Relaxed structures: Ba4La3YTe8

In Ba4La3YTe8, one Ba atom in 8 (site 1 of 2) was replaced by Ca or Sr. All runs used one cell of 32 atoms, in which the atoms and the lattice relaxed.

Ba4La3YTe8 (R-3m), relaxed in HSE06:
{"group": "R-3m", "cell": {"a": 9.321, "c": 23.655}, "sites": [["Ba", "3a", 0, 0, 0], ["Ba", "9e", 0, 0.5, 0], ["La", "9d", 0, 0.5, 0.5], ["Te", "6c", 0, 0, 0.2437], ["Te", "18h", 0.009, 0.5045, 0.2417], ["Y", "3b", 0, 0, 0.5]]}

Ca substituting for Ba (site 1 of 2) in Ba4La3YTe8 (R-3m), 1 in 8, relaxed in r2SCAN:
{"group": "R-3m", "cell": {"a": 9.343, "c": 47.145}, "sites": [["Ba", "3b", 0, 0, 0.5], ["Ba", "9d", 0, 0.5, 0.5], ["Ba", "9e", 0, 0.5, 0], ["Ca", "3a", 0, 0, 0], ["La", "18h", 0, 0.5, 0.7497], ["Te", "6c", 0, 0, 0.1217], ["Te", "6c", 0, 0, 0.378], ["Te", "18h", 0.0051, 0.5025, 0.6229], ["Te", "18h", 0.0116, 0.5058, 0.8798], ["Y", "6c", 0, 0, 0.2518]]}

Ca substituting for Ba (site 1 of 2) in Ba4La3YTe8 (R-3m), 1 in 8, relaxed in PBEsol:
{"group": "R-3m", "cell": {"a": 9.176, "c": 46.459}, "sites": [["Ba", "3b", 0, 0, 0.5], ["Ba", "9d", 0, 0.5, 0.5], ["Ba", "9e", 0, 0.5, 0], ["Ca", "3a", 0, 0, 0], ["La", "18h", 0.0001, 0.5, 0.2503], ["Te", "6c", 0, 0, 0.1218], ["Te", "6c", 0, 0, 0.378], ["Te", "18h", 0.005, 0.5025, 0.6229], ["Te", "18h", 0.0118, 0.5059, 0.8797], ["Y", "6c", 0, 0, 0.2521]]}

Ca substituting for Ba (site 1 of 2) in Ba4La3YTe8 (R-3m), 1 in 8, relaxed in HSE06:
{"group": "R-3m", "cell": {"a": 9.286, "c": 47.036}, "sites": [["Ba", "3b", 0, 0, 0.5], ["Ba", "9d", 0, 0.5, 0.5], ["Ba", "9e", 0, 0.5, 0], ["Ca", "3a", 0, 0, 0], ["La", "18h", 0.0005, 0.5002, 0.2502], ["Te", "6c", 0, 0, 0.1218], ["Te", "6c", 0, 0, 0.3779], ["Te", "18h", 0.0047, 0.5024, 0.6229], ["Te", "18h", 0.0122, 0.5061, 0.8798], ["Y", "6c", 0, 0, 0.2518]]}

Sr substituting for Ba (site 1 of 2) in Ba4La3YTe8 (R-3m), 1 in 8, relaxed in r2SCAN:
{"group": "R-3m", "cell": {"a": 9.358, "c": 47.266}, "sites": [["Ba", "3b", 0, 0, 0.5], ["Ba", "9d", 0, 0.5, 0.5], ["Ba", "9e", 0, 0.5, 0], ["La", "18h", 0.0003, 0.5002, 0.2501], ["Sr", "3a", 0, 0, 0], ["Te", "6c", 0, 0, 0.1217], ["Te", "6c", 0, 0, 0.3781], ["Te", "18h", 0.0012, 0.5006, 0.378], ["Te", "18h", 0.0105, 0.5052, 0.8795], ["Y", "6c", 0, 0, 0.251]]}

Sr substituting for Ba (site 1 of 2) in Ba4La3YTe8 (R-3m), 1 in 8, relaxed in PBEsol:
{"group": "R-3m", "cell": {"a": 9.192, "c": 46.579}, "sites": [["Ba", "3b", 0, 0, 0.5], ["Ba", "9d", 0, 0.5, 0.5], ["Ba", "9e", 0, 0.5, 0], ["La", "18h", 0.0003, 0.5002, 0.2501], ["Sr", "3a", 0, 0, 0], ["Te", "6c", 0, 0, 0.1218], ["Te", "6c", 0, 0, 0.3781], ["Te", "18h", 0.0014, 0.5007, 0.378], ["Te", "18h", 0.0104, 0.5052, 0.8794], ["Y", "6c", 0, 0, 0.2511]]}

Sr substituting for Ba (site 1 of 2) in Ba4La3YTe8 (R-3m), 1 in 8, relaxed in HSE06:
{"group": "R-3m", "cell": {"a": 9.303, "c": 47.163}, "sites": [["Ba", "3b", 0, 0, 0.5], ["Ba", "9d", 0, 0.5, 0.5], ["Ba", "9e", 0, 0.5, 0], ["La", "18h", 0.0006, 0.5003, 0.2501], ["Sr", "3a", 0, 0, 0], ["Te", "6c", 0, 0, 0.1218], ["Te", "6c", 0, 0, 0.378], ["Te", "18h", 0.0017, 0.5009, 0.3781], ["Te", "18h", 0.0109, 0.5054, 0.8795], ["Y", "6c", 0, 0, 0.251]]}
